Relaxed structures from a DFT study of Er on Zr's site in ZrO2 (Pca21)

They can include metastable forms and reference structures, such as a clean host or a free molecule. Learned potentials proposed many of the starting structures, and made any amorphous part.

A periodic cell (ErO64Zr31, net moment 1 μB), relaxed in HSE06:
96
Lattice="10.5722 0 0 5.2861 -10.1442 0 5.2861 0 -10.1948" pbc="T T T"
Zr 16.02 -8.969 -10.18
Zr 13.385 -6.273 -10.186
Zr 18.594 -6.171 -10.167
Zr 10.725 -3.885 -10.194
Zr 15.995 -3.866 -10.169
Zr 13.366 -1.196 -10.181
Er 10.755 -9.043 -10.149
O 14.663 -9.973 -8.921
O 12.008 -5.256 -8.923
O 17.28 -5.231 -8.89
O 9.356 -4.907 -8.932
O 14.658 -4.919 -8.912
O 6.764 -0.238 -8.855
O 11.989 -0.186 -8.922
O 19.861 -10.052 -8.847
O 16.596 -7.935 -8.393
O 8.664 -7.285 -8.407
O 13.953 -7.293 -8.383
O 5.991 -2.88 -8.354
O 11.286 -2.882 -8.386
O 13.936 -2.262 -8.398
O 8.663 -2.217 -8.376
O 11.333 -7.923 -8.253
Zr 18.346 -8.969 -7.654
Zr 13.049 -8.96 -7.616
Zr 10.402 -6.267 -7.629
Zr 15.691 -6.268 -7.631
Zr 7.764 -3.864 -7.625
Zr 13.045 -3.902 -7.643
Zr 5.11 -1.198 -7.613
Zr 10.411 -1.195 -7.646
O 14.431 -9.976 -6.367
O 11.775 -5.258 -6.353
O 6.489 -5.242 -6.361
O 9.13 -4.894 -6.365
O 14.414 -4.904 -6.373
O 11.781 -0.174 -6.38
O 9.131 -9.962 -6.335
O 6.485 -0.176 -6.339
O 12.525 -7.967 -5.766
O 7.213 -7.936 -5.848
O 9.859 -7.266 -5.816
O 15.143 -7.263 -5.821
O 7.209 -2.859 -5.832
O 12.494 -2.871 -5.83
O 4.554 -2.2 -5.824
O 9.855 -2.204 -5.83
Zr 10.732 -8.957 -5.08
Zr 16.032 -8.956 -5.105
Zr 8.102 -6.267 -5.096
Zr 13.366 -6.255 -5.091
Zr 5.451 -3.868 -5.114
Zr 10.735 -3.884 -5.087
Zr 8.098 -1.178 -5.093
Zr 13.368 -1.183 -5.085
O 14.645 -4.871 -3.85
O 9.369 -9.975 -3.807
O 14.651 -9.961 -3.829
O 6.723 -5.233 -3.829
O 12.01 -5.245 -3.802
O 9.365 -4.894 -3.817
O 6.722 -0.185 -3.809
O 11.999 -0.152 -3.844
O 6.009 -7.922 -3.303
O 11.295 -7.946 -3.262
O 8.661 -7.276 -3.298
O 13.954 -7.26 -3.265
O 5.993 -2.872 -3.288
O 11.284 -2.865 -3.279
O 3.348 -2.191 -3.268
O 8.645 -2.211 -3.295
Zr 5.138 -6.2 -2.651
Zr 13.06 -8.967 -2.565
Zr 7.769 -8.959 -2.543
Zr 10.403 -6.26 -2.545
Zr 7.764 -3.871 -2.546
Zr 13.037 -3.866 -2.53
Zr 5.124 -1.18 -2.539
Zr 10.412 -1.175 -2.549
O 14.386 -10.02 -1.305
O 9.159 -9.95 -1.263
O 6.437 -5.27 -1.271
O 11.748 -5.232 -1.252
O 3.833 -4.881 -1.286
O 9.106 -4.906 -1.27
O 1.301 -0.281 -1.323
O 6.49 -0.149 -1.268
O 7.251 -7.9 -0.792
O 4.499 -7.216 -0.813
O 12.614 -7.918 -0.739
O 9.908 -7.267 -0.725
O 1.936 -2.906 -0.69
O 7.203 -2.881 -0.746
O 4.576 -2.196 -0.736
O 9.857 -2.2 -0.735
Zr 2.818 -1.19 -0.005

A periodic cell (ErO64Zr31, charge +1), relaxed in DD-RSH-CAM:
96
Lattice="10.5722 0 0 5.2861 -10.1442 0 5.2861 0 -10.1948" pbc="T T T"
Zr 15.993 -8.949 -10.175
Zr 10.716 -3.885 -10.17
Zr 15.999 -3.82 -10.158
Zr 8.084 -1.183 -10.181
Zr 18.51 -6.191 -10.093
Zr 13.44 -6.127 -10.132
Zr 13.328 -1.204 -10.149
Er 10.648 -9.133 -10.005
O 14.677 -9.988 -8.912
O 12.01 -5.231 -8.91
O 17.287 -5.202 -8.863
O 9.349 -4.922 -8.908
O 14.672 -4.93 -8.9
O 11.981 -0.153 -8.916
O 19.831 -10.132 -8.762
O 6.778 -0.225 -8.837
O 8.774 -7.409 -8.602
O 16.64 -7.866 -8.47
O 13.965 -7.312 -8.447
O 6.004 -2.864 -8.364
O 11.292 -2.853 -8.423
O 13.937 -2.32 -8.409
O 8.668 -2.232 -8.409
O 11.36 -7.927 -8.215
Zr 18.338 -8.989 -7.644
Zr 13.05 -8.942 -7.59
Zr 10.403 -6.277 -7.621
Zr 15.683 -6.28 -7.599
Zr 13.023 -3.887 -7.592
Zr 7.775 -3.846 -7.594
Zr 5.109 -1.245 -7.554
Zr 10.391 -1.205 -7.633
O 14.398 -10.007 -6.351
O 6.447 -5.223 -6.351
O 9.084 -4.941 -6.352
O 14.37 -4.94 -6.354
O 11.751 -0.162 -6.384
O 9.093 -9.99 -6.293
O 11.724 -5.249 -6.329
O 6.452 -0.164 -6.319
O 17.753 -7.901 -5.947
O 9.811 -7.31 -5.874
O 15.105 -7.309 -5.874
O 7.177 -2.827 -5.854
O 9.819 -2.25 -5.86
O 12.511 -7.954 -5.757
O 12.453 -2.857 -5.846
O 4.514 -2.242 -5.836
Zr 10.724 -8.952 -5.073
Zr 16.012 -8.963 -5.109
Zr 8.085 -6.301 -5.088
Zr 5.444 -3.872 -5.1
Zr 10.716 -3.881 -5.052
Zr 8.085 -1.178 -5.064
Zr 13.357 -1.217 -5.072
Zr 13.361 -6.273 -5.041
O 12.017 -0.156 -3.855
O 9.366 -9.989 -3.78
O 14.68 -9.97 -3.807
O 6.743 -5.209 -3.837
O 12.037 -5.231 -3.772
O 9.378 -4.924 -3.797
O 14.666 -4.863 -3.824
O 6.73 -0.159 -3.795
O 6.1 -7.889 -3.438
O 11.308 -7.901 -3.297
O 8.675 -7.319 -3.33
O 14.033 -7.29 -3.263
O 11.307 -2.852 -3.274
O 6.021 -2.829 -3.33
O 3.351 -2.221 -3.281
O 8.676 -2.205 -3.309
Zr 5.24 -6.187 -2.681
Zr 7.772 -9.021 -2.621
Zr 13.048 -8.944 -2.548
Zr 10.394 -6.263 -2.532
Zr 13.053 -3.891 -2.499
Zr 7.764 -3.839 -2.537
Zr 5.124 -1.198 -2.525
Zr 10.407 -1.176 -2.518
O 14.327 -10.011 -1.262
O 3.832 -5.139 -1.26
O 6.494 -5.092 -1.32
O 1.27 -0.201 -1.311
O 6.419 -0.119 -1.256
O 9.089 -9.944 -1.241
O 11.705 -5.223 -1.22
O 9.125 -4.844 -1.242
O 6.934 -7.676 -0.878
O 5.538 -7.301 -0.899
O 12.556 -7.879 -0.785
O 9.732 -7.306 -0.783
O 7.178 -2.803 -0.775
O 4.522 -2.262 -0.789
O 1.934 -2.904 -0.707
O 9.86 -2.168 -0.726

A periodic cell (ErO64Zr31, charge -1), relaxed in DD-RSH-CAM:
96
Lattice="10.5722 0 0 5.2861 -10.1442 0 5.2861 0 -10.1948" pbc="T T T"
Er 10.697 -8.933 -10.155
Zr 16.014 -8.949 -10.175
Zr 13.386 -6.264 -10.183
Zr 10.719 -3.874 -10.18
Zr 16.023 -3.882 -10.165
Zr 8.079 -1.178 -10.183
Zr 13.36 -1.207 -10.16
O 14.671 -9.991 -8.907
O 12.034 -5.23 -8.917
O 17.322 -5.232 -8.9
O 9.386 -4.922 -8.912
O 14.687 -4.929 -8.906
O 12.003 -0.172 -8.914
O 19.876 -10.068 -8.836
O 6.772 -0.202 -8.85
O 16.603 -7.929 -8.399
O 8.689 -7.331 -8.437
O 13.967 -7.311 -8.416
O 6.011 -2.86 -8.389
O 11.301 -2.856 -8.4
O 13.95 -2.279 -8.404
O 8.666 -2.24 -8.403
O 11.359 -7.888 -8.255
Zr 13.05 -8.953 -7.606
Zr 18.339 -8.978 -7.638
Zr 10.405 -6.263 -7.615
Zr 15.702 -6.274 -7.633
Zr 7.764 -3.88 -7.629
Zr 13.05 -3.898 -7.626
Zr 5.118 -1.202 -7.609
Zr 10.399 -1.199 -7.637
O 14.398 -10.003 -6.353
O 6.46 -5.23 -6.358
O 11.748 -5.233 -6.351
O 9.098 -4.919 -6.354
O 14.394 -4.927 -6.363
O 11.75 -0.161 -6.373
O 9.107 -9.987 -6.327
O 6.456 -0.161 -6.33
O 7.204 -7.921 -5.864
O 15.131 -7.301 -5.864
O 7.196 -2.846 -5.855
O 9.84 -2.232 -5.856
O 12.509 -7.947 -5.79
O 9.844 -7.291 -5.839
O 12.484 -2.854 -5.847
O 4.548 -2.232 -5.844
Zr 16.026 -8.956 -5.087
Zr 10.734 -8.949 -5.067
Zr 8.092 -6.274 -5.073
Zr 13.38 -6.271 -5.072
Zr 5.452 -3.883 -5.08
Zr 10.732 -3.879 -5.074
Zr 8.093 -1.195 -5.07
Zr 13.375 -1.194 -5.072
O 9.403 -9.998 -3.799
O 14.69 -9.99 -3.812
O 6.764 -5.211 -3.819
O 12.039 -5.224 -3.807
O 9.401 -4.919 -3.809
O 14.68 -4.914 -3.82
O 6.757 -0.158 -3.795
O 12.036 -0.14 -3.841
O 6.018 -7.912 -3.322
O 11.298 -7.925 -3.289
O 8.676 -7.299 -3.32
O 13.943 -7.297 -3.319
O 6.013 -2.842 -3.309
O 11.299 -2.843 -3.306
O 3.369 -2.215 -3.296
O 8.661 -2.236 -3.318
Zr 7.77 -8.955 -2.531
Zr 13.053 -8.952 -2.526
Zr 5.115 -6.257 -2.528
Zr 10.413 -6.266 -2.529
Zr 7.765 -3.877 -2.53
Zr 13.046 -3.865 -2.524
Zr 5.128 -1.187 -2.517
Zr 10.416 -1.188 -2.52
O 14.342 -10.055 -1.293
O 9.124 -9.964 -1.254
O 6.457 -5.198 -1.273
O 11.754 -5.226 -1.263
O 9.107 -4.913 -1.266
O 3.816 -4.838 -1.268
O 1.257 -0.231 -1.314
O 6.449 -0.146 -1.258
O 7.253 -7.86 -0.831
O 9.873 -7.275 -0.75
O 4.494 -7.169 -0.825
O 7.185 -2.845 -0.764
O 12.492 -7.931 -0.749
O 1.91 -2.862 -0.734
O 4.557 -2.201 -0.746
O 9.843 -2.233 -0.748
Zr 13.387 -6.249 -0.006

A periodic cell (ErO64Zr31, net moment 1 μB), relaxed in DD-RSH-CAM:
96
Lattice="10.5722 0 0 5.2861 -10.1442 0 5.2861 0 -10.1948" pbc="T T T"
Zr 16.018 -8.962 -10.168
Zr 13.387 -6.28 -10.17
Zr 18.58 -6.181 -10.152
Zr 10.719 -3.88 -10.179
Zr 15.991 -3.858 -10.152
Zr 8.1 -1.192 -10.188
Zr 13.366 -1.201 -10.166
Er 10.757 -9.047 -10.123
O 14.69 -9.995 -8.911
O 12.031 -5.237 -8.917
O 17.304 -5.213 -8.879
O 9.379 -4.931 -8.928
O 14.683 -4.941 -8.905
O 12.013 -0.169 -8.915
O 19.881 -10.075 -8.829
O 6.788 -0.219 -8.843
O 16.616 -7.911 -8.419
O 8.688 -7.316 -8.44
O 13.973 -7.32 -8.408
O 6.004 -2.861 -8.375
O 11.3 -2.86 -8.409
O 13.952 -2.292 -8.427
O 8.676 -2.241 -8.402
O 11.356 -7.898 -8.269
Zr 13.053 -8.953 -7.6
Zr 18.35 -8.967 -7.643
Zr 10.404 -6.272 -7.617
Zr 15.694 -6.275 -7.617
Zr 7.767 -3.858 -7.612
Zr 13.046 -3.898 -7.63
Zr 5.114 -1.207 -7.597
Zr 10.412 -1.202 -7.633
O 14.405 -9.996 -6.356
O 6.462 -5.222 -6.352
O 9.103 -4.915 -6.36
O 14.385 -4.927 -6.369
O 11.755 -0.156 -6.374
O 9.104 -9.981 -6.321
O 11.748 -5.24 -6.342
O 6.458 -0.158 -6.329
O 7.197 -7.913 -5.875
O 7.19 -2.834 -5.857
O 12.475 -2.848 -5.855
O 9.835 -2.23 -5.854
O 12.512 -7.948 -5.781
O 9.84 -7.289 -5.842
O 15.125 -7.289 -5.844
O 4.535 -2.224 -5.848
Zr 10.726 -8.952 -5.067
Zr 16.03 -8.953 -5.09
Zr 8.099 -6.277 -5.083
Zr 13.362 -6.261 -5.074
Zr 5.449 -3.861 -5.104
Zr 10.732 -3.876 -5.073
Zr 8.094 -1.183 -5.077
Zr 13.362 -1.19 -5.07
O 9.393 -9.993 -3.795
O 14.674 -9.979 -3.817
O 6.746 -5.218 -3.82
O 12.035 -5.224 -3.79
O 9.389 -4.911 -3.81
O 14.671 -4.886 -3.85
O 6.742 -0.168 -3.801
O 12.026 -0.13 -3.839
O 6.028 -7.897 -3.331
O 11.31 -7.921 -3.287
O 8.678 -7.3 -3.321
O 13.975 -7.278 -3.275
O 6.009 -2.85 -3.313
O 11.299 -2.838 -3.303
O 3.361 -2.21 -3.289
O 8.659 -2.23 -3.315
Zr 5.155 -6.192 -2.656
Zr 7.776 -8.955 -2.527
Zr 13.054 -8.961 -2.55
Zr 10.405 -6.263 -2.531
Zr 7.766 -3.864 -2.531
Zr 13.039 -3.857 -2.512
Zr 5.129 -1.186 -2.526
Zr 10.415 -1.179 -2.532
O 9.141 -9.965 -1.252
O 14.37 -10.023 -1.291
O 6.41 -5.246 -1.265
O 3.803 -4.901 -1.279
O 9.079 -4.924 -1.264
O 1.285 -0.267 -1.314
O 6.468 -0.134 -1.261
O 11.723 -5.217 -1.238
O 7.236 -7.879 -0.812
O 12.593 -7.9 -0.762
O 9.89 -7.287 -0.751
O 4.513 -7.22 -0.828
O 7.186 -2.855 -0.77
O 4.555 -2.217 -0.76
O 9.84 -2.22 -0.76
O 1.919 -2.885 -0.71
